Relaxed structures: Y6Pt13Ga4

In Y6Pt13Ga4, one Pt atom in 26 (next to 6 Y) was replaced by Ni, Zn or Au. All runs used one cell of 46 atoms, in which the atoms and the lattice relaxed.

Y6Pt13Ga4 (Im-3m), relaxed in r2SCAN:
{"group": "Im-3m", "cell": {"a": 9.497}, "sites": [["Ga", "8c", 0.25, 0.25, 0.25], ["Pt", "2a", 0, 0, 0], ["Pt", "24h", 0, 0.322, 0.322], ["Y", "12e", 0, 0, 0.3007]]}

Y6Pt13Ga4 (Im-3m), relaxed in PBEsol:
{"group": "Im-3m", "cell": {"a": 9.433}, "sites": [["Ga", "8c", 0.25, 0.25, 0.25], ["Pt", "2a", 0, 0, 0], ["Pt", "24h", 0, 0.324, 0.324], ["Y", "12e", 0, 0, 0.3]]}

Y6Pt13Ga4 (Im-3m), relaxed in HSE06:
{"group": "Im-3m", "cell": {"a": 9.49}, "sites": [["Ga", "8c", 0.25, 0.25, 0.25], ["Pt", "2a", 0, 0, 0], ["Pt", "24h", 0, 0.3231, 0.3231], ["Y", "12e", 0, 0, 0.3017]]}

Ni substituting for Pt (next to 6 Y) in Y6Pt13Ga4 (Im-3m), 1 in 26, relaxed in r2SCAN:
{"group": "Pm-3m", "cell": {"a": 9.485}, "sites": [["Ga", "8g", 0.2489, 0.2489, 0.2489], ["Ni", "1a", 0, 0, 0], ["Pt", "1b", 0.5, 0.5, 0.5], ["Pt", "12i", 0, 0.3222, 0.3222], ["Pt", "12j", 0.1776, 0.1776, 0.5], ["Y", "6e", 0, 0, 0.2969], ["Y", "6f", 0.1992, 0.5, 0.5]]}

Ni substituting for Pt (next to 6 Y) in Y6Pt13Ga4 (Im-3m), 1 in 26, relaxed in PBEsol:
{"group": "Pm-3m", "cell": {"a": 9.421}, "sites": [["Ga", "8g", 0.2491, 0.2491, 0.2491], ["Ni", "1a", 0, 0, 0], ["Pt", "1b", 0.5, 0.5, 0.5], ["Pt", "12i", 0, 0.324, 0.324], ["Pt", "12j", 0.1754, 0.1754, 0.5], ["Y", "6e", 0, 0, 0.2962], ["Y", "6f", 0.2001, 0.5, 0.5]]}

Ni substituting for Pt (next to 6 Y) in Y6Pt13Ga4 (Im-3m), 1 in 26, relaxed in HSE06:
{"group": "Pm-3m", "cell": {"a": 9.479}, "sites": [["Ga", "8g", 0.2491, 0.2491, 0.2491], ["Ni", "1a", 0, 0, 0], ["Pt", "1b", 0.5, 0.5, 0.5], ["Pt", "12i", 0, 0.3231, 0.3231], ["Pt", "12j", 0.1765, 0.1765, 0.5], ["Y", "6e", 0, 0, 0.2987], ["Y", "6f", 0.1982, 0.5, 0.5]]}

Zn substituting for Pt (next to 6 Y) in Y6Pt13Ga4 (Im-3m), 1 in 26, relaxed in r2SCAN:
{"group": "Pm-3m", "cell": {"a": 9.507}, "sites": [["Ga", "8g", 0.2444, 0.2444, 0.2444], ["Pt", "1b", 0.5, 0.5, 0.5], ["Pt", "12i", 0, 0.324, 0.324], ["Pt", "12j", 0.1796, 0.1796, 0.5], ["Y", "6e", 0, 0, 0.3065], ["Y", "6f", 0.1994, 0.5, 0.5], ["Zn", "1a", 0, 0, 0]]}

Zn substituting for Pt (next to 6 Y) in Y6Pt13Ga4 (Im-3m), 1 in 26, relaxed in PBEsol:
{"group": "Pm-3m", "cell": {"a": 9.441}, "sites": [["Ga", "8g", 0.2432, 0.2432, 0.2432], ["Pt", "1b", 0.5, 0.5, 0.5], ["Pt", "12i", 0, 0.3265, 0.3265], ["Pt", "12j", 0.1782, 0.1782, 0.5], ["Y", "6e", 0, 0, 0.3065], ["Y", "6f", 0.2008, 0.5, 0.5], ["Zn", "1a", 0, 0, 0]]}

Zn substituting for Pt (next to 6 Y) in Y6Pt13Ga4 (Im-3m), 1 in 26, relaxed in HSE06:
{"group": "Pm-3m", "cell": {"a": 9.503}, "sites": [["Ga", "8g", 0.2448, 0.2448, 0.2448], ["Pt", "1b", 0.5, 0.5, 0.5], ["Pt", "12i", 0, 0.3246, 0.3246], ["Pt", "12j", 0.1785, 0.1785, 0.5], ["Y", "6e", 0, 0, 0.3086], ["Y", "6f", 0.1982, 0.5, 0.5], ["Zn", "1a", 0, 0, 0]]}

Au substituting for Pt (next to 6 Y) in Y6Pt13Ga4 (Im-3m), 1 in 26, relaxed in r2SCAN:
{"group": "Pm-3m", "cell": {"a": 9.51}, "sites": [["Au", "1a", 0, 0, 0], ["Ga", "8g", 0.2483, 0.2483, 0.2483], ["Pt", "1b", 0.5, 0.5, 0.5], ["Pt", "12i", 0, 0.3225, 0.3225], ["Pt", "12j", 0.1788, 0.1788, 0.5], ["Y", "6e", 0, 0, 0.3063], ["Y", "6f", 0.1994, 0.5, 0.5]]}

Au substituting for Pt (next to 6 Y) in Y6Pt13Ga4 (Im-3m), 1 in 26, relaxed in PBEsol:
{"group": "Pm-3m", "cell": {"a": 9.446}, "sites": [["Au", "1a", 0, 0, 0], ["Ga", "8g", 0.2479, 0.2479, 0.2479], ["Pt", "1b", 0.5, 0.5, 0.5], ["Pt", "12i", 0, 0.3246, 0.3246], ["Pt", "12j", 0.1772, 0.1772, 0.5], ["Y", "6e", 0, 0, 0.3058], ["Y", "6f", 0.2004, 0.5, 0.5]]}

Au substituting for Pt (next to 6 Y) in Y6Pt13Ga4 (Im-3m), 1 in 26, relaxed in HSE06:
{"group": "Pm-3m", "cell": {"a": 9.504}, "sites": [["Au", "1a", 0, 0, 0], ["Ga", "8g", 0.2483, 0.2483, 0.2483], ["Pt", "1b", 0.5, 0.5, 0.5], ["Pt", "12i", 0, 0.3235, 0.3235], ["Pt", "12j", 0.1778, 0.1778, 0.5], ["Y", "6e", 0, 0, 0.3074], ["Y", "6f", 0.1983, 0.5, 0.5]]}
